Monoclinic Sn3TiS4Se4 from first principles

Sn3TiS4Se4 was modelled from Sn3GeS4Se4 (P2/m; itself made from SnSe2 by substitution) by replacing Ge by Ti.

How was it computed?
We optimised the atoms and lattice with plane-wave r2SCAN+D3(BJ) in VASP, keeping the symmetry. We then ran the hybrid HSE06+D3(BJ) (VASP) on the result. For comparison we relaxed it with rev-vdW-DF2 (VASP).

Computing times, on virtual CPUs of a shared AMD EPYC server
Method | k-points | One run
r2SCAN+D3(BJ) (VASP) | 5×9×3 | 4 min on 6 CPUs
rev-vdW-DF2 (VASP) | 5×9×3 | 2.5 min on 8 CPUs
r2SCAN+rVV10 (VASP) | 5×9×3 | 9.6 min on 2 CPUs
HSE06+D3(BJ) (VASP) | 3×5×2 | 18 min on 16 CPUs
One run is the wall time to compute the 12-atom cell from scratch, at fixed geometry with those k-points, plus any analysis of its bands, orbitals and charges, which differs between methods.

The formation energy's elemental references include the S8 molecule. The density of states is a broadened average over interpolated bands, and can be 20% or more from the value at the Fermi level itself.

Where are the atoms?
data_Sn3TiS4Se4
_symmetry_space_group_name_H-M 'P2/m'
_symmetry_Int_Tables_number 10
_cell_length_a 6.066
_cell_length_b 3.68
_cell_length_c 12.798
_cell_angle_alpha 90
_cell_angle_beta 90.83
_cell_angle_gamma 90
loop_
_atom_site_label
_atom_site_fract_x
_atom_site_fract_y
_atom_site_fract_z
S1 0.2353 0 0.5885
S2 0.7747 0.5 0.1604
Ti1 0 0.5 0
Se1 0.2706 0.5 0.3351
Se2 0.2567 0 0.0735
Sn1 0.0063 0 0.2469
Sn2 0 0.5 0.5

What does the calculation predict?
Method | Band gap (eV) | Formation energy (eV/atom) | Volume per atom (Å³) | Density of states within 0.4 eV of E_F (states/eV per atom)
r2SCAN+D3(BJ) | 0.16 | −0.696 | 23.80 | n/a
HSE06+D3(BJ) | 0.63 | n/a | n/a | n/a
rev-vdW-DF2 | 0.00 | −0.599 | 23.66 | 0.21